Monoclinic Y4BNS2 from first principles

This crystal was modelled from Y4CNS2 (P2/m) by replacing C by B.

How was it computed?
r2SCAN: meta-GGA DFT, gave the structure
PBEsol: plane-wave DFT, relaxed for itself
PET-OMat-S: machine-learned potential, relaxed for itself

Computing times, on virtual CPUs of a shared AMD EPYC server
Method | k-points | One run
r2SCAN | 6×10×6 | 86 s on 1 CPU
PBEsol | 6×10×6 | 56 s on 1 CPU
HSE06 | 5×8×5 | 52 s on 4 CPUs
HISS | 5×8×5 | 57 s on 4 CPUs
PET-OMat-S | n/a | under 1 s on 1 CPU
One run is the wall time to compute the 8-atom cell from scratch, at fixed geometry with those k-points, plus any analysis of its bands, orbitals and charges, which differs between methods.

The formation energy's elemental references include the S8 molecule. The resistivity is only the part that phonons cause in a perfect, ordered crystal, by the Boltzmann equation with harmonic phonons and no thermal expansion. In tests, half of 74 compounds measured 1.1 to 2 times r2SCAN's value, or 1.2 to 2.1 times PBEsol's, in part from their defects. A quarter measured more, carbides often several times as much, and a few about a third less than was computed. The mean over directions is the inverse of the mean conductivity, and is near a polycrystal's value.

Where are the atoms?
The crystal is monoclinic (P2/m). Its primitive cell in extended XYZ format, in Å:
8
Lattice="6.4945 0 0.0045 0 3.7011 0 -2.16 0 6.3594" pbc="T T T"
B 0 0 0
N 3.247 1.851 0.002
S -1.08 1.851 3.18
S 2.167 0 3.182
Y 0.026 0 5.028
Y 4.309 0 1.335
Y 1.103 1.851 1.422
Y 3.231 1.851 4.942

What is known of its stability?
At 0 K, r2SCAN finds no imaginary vibration in a supercell of 128 atoms.

What does the calculation predict?
Formation energy (eV/atom): r2SCAN gives −1.748, PBEsol gives −1.591, PET-OMat-S gives −1.525
Volume per atom (Å³): r2SCAN gives 19.11, PBEsol gives 18.40, PET-OMat-S gives 19.07
Resistivity from phonons at 300 K (mean over directions), in μΩ cm: PBEsol gives 46.5
Bulk modulus (GPa): PBEsol gives 108, PET-OMat-S gives 98

It has no band gap in r2SCAN, and the states at the Fermi level are mainly Y d. It has none in HSE06 or HISS either.